Relaxed structures: RbH3O2

In RbH3O2, one O atom in 12 (3-fold site) was replaced by P or Se. All runs used one cell of 36 atoms, in which the atoms and the lattice relaxed.

RbH3O2 (Cc), relaxed in HSE06 (VASP):
{"group": "Cc", "cell": {"a": 4.197, "b": 11.291, "c": 6.022, "beta": 90.01}, "sites": [["H", "4a", 0.193, 0.1098, 0.5354], ["H", "4a", 0.3071, 0.3902, 0.0354], ["H", "4a", 0.5, 0.0118, 0.7441], ["O", "4a", 0, 0.468, 0.0878], ["O", "4a", 0, 0.1608, 0.5022], ["Rb", "4a", 0.5, 0.3479, 0.5112]]}

RbH3O2 (started in Cc), relaxed in PBEsol (GPAW):
{"group": "Cmc2_1", "cell": {"a": 4.183, "b": 11.088, "c": 5.853}, "sites": [["H", "4a", 0, 0.4896, 0.751], ["H", "8b", 0.1986, 0.1062, 0.464], ["O", "4a", 0, 0.1598, 0.4987], ["O", "4a", 0, 0.4691, 0.9149], ["Rb", "4a", 0, 0.1561, 0.991]]}

RbH3O2 (started in Cc), relaxed in r2SCAN (VASP):
{"group": "Cmc2_1", "cell": {"a": 4.221, "b": 10.867, "c": 5.94}, "sites": [["H", "4a", 0, 0.0101, 0.2407], ["H", "8b", 0.193, 0.3927, 0.9655], ["O", "4a", 0, 0.0333, 0.3987], ["O", "4a", 0, 0.3425, 0.0113], ["Rb", "4a", 0, 0.3461, 0.5019]]}

P substituting for O (3-fold site) in RbH3O2 (Cc), 1 in 12, spin-polarized, relaxed in HSE06 (VASP):
36
Lattice="4.3963 0.2263 -6.009 -2.4763 -6.1301 -5.9896 -1.9735 6.0142 -6.0652" pbc="T T T"
Rb 0.131 -1.541 -14.911
O 0.352 2.103 -14.936
H 1.057 1.411 -14.696
H -2.081 0.537 -14.43
P -2.339 -0.827 -12.409
H -0.226 -1.362 -11.954
Rb 1.574 -4.317 -11.829
Rb 0.041 1.825 -11.821
O 1.758 4.003 -11.76
H 1.012 4.752 -11.72
O 0.583 -1.815 -11.648
H 1.328 -1.057 -11.479
O 2.317 -0.111 -11.256
H -2.32 -0.172 -11.14
H 2.261 0.123 -10.311
O -0.096 -4.942 -9.172
H -1.711 -4.469 -9
H 1.432 -4.359 -8.96
O -0.158 1.811 -8.901
Rb -0.114 -1.893 -8.758
H 0.734 1.372 -8.758
H -0.884 1.147 -8.688
O 2.252 0.674 -8.484
O -2.165 0.172 -8.303
H 2.167 0.351 -7.572
H -2.177 0.001 -7.35
H -1.816 4.264 -5.977
Rb -0.206 1.676 -5.897
O -0.004 -1.93 -5.818
H 0.763 -1.274 -5.719
H -0.813 -1.377 -5.626
O 1.963 -0.241 -5.601
H 2.047 0.152 -4.709
Rb -0.277 -1.94 -2.859
O -0.136 2.082 -2.92
H -0.854 1.388 -2.746

P substituting for O (3-fold site) in RbH3O2 (Cc), 1 in 12, spin-polarized, relaxed in PBEsol (GPAW):
36
Lattice="4.347 0.0337 -5.885 -2.2065 -5.8393 -5.8744 -2.1703 5.8682 -5.9173" pbc="T T T"
Rb 0.153 -1.701 -14.546
O 0.19 1.937 -14.519
H 0.941 1.24 -14.291
P -2.149 -0.623 -12.215
H -0.254 -1.419 -11.682
Rb 2.031 -4.125 -11.567
Rb 0.117 1.746 -11.512
O 1.732 3.87 -11.489
H 0.849 4.62 -11.528
O 0.564 -1.919 -11.385
H 1.334 -1.164 -11.234
O 2.366 -0.234 -11.027
H -2.211 -0.057 -10.887
H 2.291 0.01 -10.063
O -0.026 -4.964 -9.162
H -1.474 -4.309 -8.855
H 1.471 -4.398 -8.785
O -2.339 -3.788 -8.68
Rb -0.073 -1.789 -8.554
O -0.163 1.854 -8.646
H 0.72 1.333 -8.533
O 2.142 0.589 -8.353
H -0.951 1.208 -8.423
H -0.098 -5.515 -8.349
O -2.192 0.325 -8.068
H 2.133 0.241 -7.425
H -2.166 0.141 -7.1
H -1.833 4.387 -5.901
O -0.079 -1.985 -5.662
Rb -0.012 1.705 -5.723
H 0.759 -1.382 -5.648
O 2.023 -0.428 -5.644
H -0.841 -1.316 -5.458
H 2.065 -0.001 -4.726
Rb -0.148 -1.879 -2.755
H -0.932 1.384 -2.668

P substituting for O (3-fold site) in RbH3O2 (Cc), 1 in 12, spin-polarized, relaxed in r2SCAN (VASP):
36
Lattice="4.377 -0.0253 -5.9522 -2.2122 -5.8292 -5.993 -2.1952 5.7621 -5.934" pbc="T T T"
Rb 0.128 -1.803 -14.755
O 0.129 1.862 -14.63
H 0.882 1.195 -14.436
P -2.109 -0.659 -12.327
H -0.205 -1.503 -11.837
Rb 1.974 -4.278 -11.712
O 0.62 -1.992 -11.585
Rb 0.174 1.636 -11.614
O 1.835 3.715 -11.631
H 0.86 4.39 -11.626
H 1.347 -1.267 -11.374
O 2.414 -0.296 -11.071
H -2.216 -0.159 -10.995
H 2.32 -0.051 -10.128
O -0.015 -5.036 -9.401
H -1.482 -4.326 -9.022
H 1.482 -4.385 -8.93
O -2.312 -3.802 -8.819
Rb -0.05 -1.789 -8.696
O -0.147 1.842 -8.734
H 0.707 1.323 -8.584
H -0.09 -5.499 -8.548
H -0.932 1.227 -8.517
O 2.149 0.563 -8.333
O -2.217 0.329 -8.162
H 2.13 0.142 -7.453
H -2.186 0.109 -7.216
H -1.815 4.331 -5.972
O -0.213 -2.122 -5.785
Rb 0.046 1.622 -5.773
H 0.647 -1.602 -5.743
O 2.012 -0.699 -5.67
H -0.908 -1.432 -5.532
H 2.052 -0.23 -4.797
Rb -0.123 -1.806 -2.836
H -0.883 1.393 -2.654

Se substituting for O (3-fold site) in RbH3O2 (Cc), 1 in 12, relaxed in HSE06 (VASP):
36
Lattice="4.4284 -0.0241 -6.0018 -2.198 -6.0476 -6.0139 -2.234 6.0384 -5.993" pbc="T T T"
Rb -0.103 -1.898 -14.954
H 0.453 1.487 -14.757
O -2.263 0.18 -14.615
H -2.247 -0.057 -13.671
O 0.509 -2.083 -12.09
O 1.653 4.039 -12.093
H 1.239 -1.384 -12.046
Rb 2.154 -4.401 -11.942
Rb -0.123 1.851 -11.893
H 0.936 4.744 -11.883
H -0.318 -1.602 -11.821
Se -2.193 -0.647 -11.078
H 2.308 0.004 -11.052
O 1.821 -4.152 -8.957
H -2.213 0.392 -9.028
Rb 0.105 -1.906 -8.904
O 0.385 1.917 -8.937
H 1.088 -4.878 -8.813
H 1.12 1.181 -8.828
O 2.227 0.198 -8.656
H -0.479 1.514 -8.748
O -2.228 1.013 -8.249
H 2.207 0.039 -7.7
H -2.171 0.503 -7.382
O -2.034 -0.258 -5.969
O 0.06 -1.918 -5.933
H -0.741 -1.318 -5.947
H 0.841 -1.278 -5.807
Rb 0.16 1.942 -5.844
H -1.914 4.471 -5.827
O 2.056 -0.275 -5.588
H 2.107 -0.139 -4.628
Rb -0.044 -1.83 -2.938
O 0.009 1.704 -2.937
H -0.812 1.135 -2.839
H 0.811 1.113 -2.808

Se substituting for O (3-fold site) in RbH3O2 (Cc), 1 in 12, relaxed in PBEsol (GPAW):
36
Lattice="4.3919 -0.0341 -5.8273 -2.1668 -5.9653 -5.8399 -2.2182 5.9532 -5.8093" pbc="T T T"
Rb -0.082 -1.907 -14.53
H 0.533 1.438 -14.3
H -2.21 -0.058 -13.28
O 0.503 -2.079 -11.717
H 1.25 -1.359 -11.651
O 1.658 3.962 -11.718
Rb 2.168 -4.311 -11.607
H -0.343 -1.568 -11.478
Rb -0.134 1.867 -11.549
H 0.914 4.689 -11.517
Se -2.161 -0.625 -10.815
H 2.285 -0.003 -10.631
H -2.184 0.326 -8.799
O 1.882 -4.086 -8.704
Rb 0.105 -1.931 -8.671
O 0.339 1.897 -8.671
H 1.11 -4.824 -8.577
H 1.109 1.145 -8.564
H -0.536 1.469 -8.474
O -0.005 -5.75 -8.429
O 2.202 0.215 -8.411
O -2.202 0.962 -8.001
H 2.184 0.041 -7.441
H -2.15 0.45 -7.099
O 0.047 -1.906 -5.777
H -0.764 -1.282 -5.757
O -2.02 -0.271 -5.733
Rb 0.155 1.927 -5.7
H -1.857 4.441 -5.651
H 0.853 -1.249 -5.647
O 2.037 -0.296 -5.445
H 2.088 -0.147 -4.469
Rb -0.042 -1.843 -2.861
O 0.005 1.694 -2.866
H -0.835 1.109 -2.759
H 0.829 1.085 -2.748

Se substituting for O (3-fold site) in RbH3O2 (Cc), 1 in 12, relaxed in r2SCAN (VASP):
36
Lattice="4.4253 0.0181 -5.9175 -2.1996 -5.7889 -5.8902 -2.2565 5.8856 -5.9683" pbc="T T T"
Rb -0.125 -1.697 -14.771
H 0.502 1.516 -14.632
H -2.277 0.151 -13.47
O 1.733 4.017 -11.996
O 0.421 -1.941 -11.926
Rb 2.169 -4.125 -11.835
H 1.177 -1.267 -11.82
Rb -0.092 1.926 -11.84
H 0.979 4.681 -11.756
H -0.399 -1.432 -11.657
Se -2.191 -0.452 -10.915
H 2.277 0.066 -10.75
O 1.919 -3.928 -8.89
O 0.324 1.925 -8.903
Rb 0.064 -1.84 -8.811
H -2.214 0.389 -8.847
H 1.138 -4.601 -8.696
H 1.081 1.212 -8.731
H -0.53 1.495 -8.71
O 2.202 0.277 -8.488
O -0.045 -5.477 -8.444
O -2.242 0.997 -8.047
H 2.182 0.098 -7.532
H -2.189 0.484 -7.177
O 0.033 -1.85 -5.898
Rb 0.119 1.911 -5.873
H -0.772 -1.248 -5.837
O -2.065 -0.244 -5.755
H -1.84 4.435 -5.799
H 0.827 -1.225 -5.734
O 2.058 -0.275 -5.472
H 2.1 -0.099 -4.515
O -0.046 1.718 -2.997
Rb -0.036 -1.795 -2.94
H -0.861 1.146 -2.833
H 0.772 1.152 -2.822
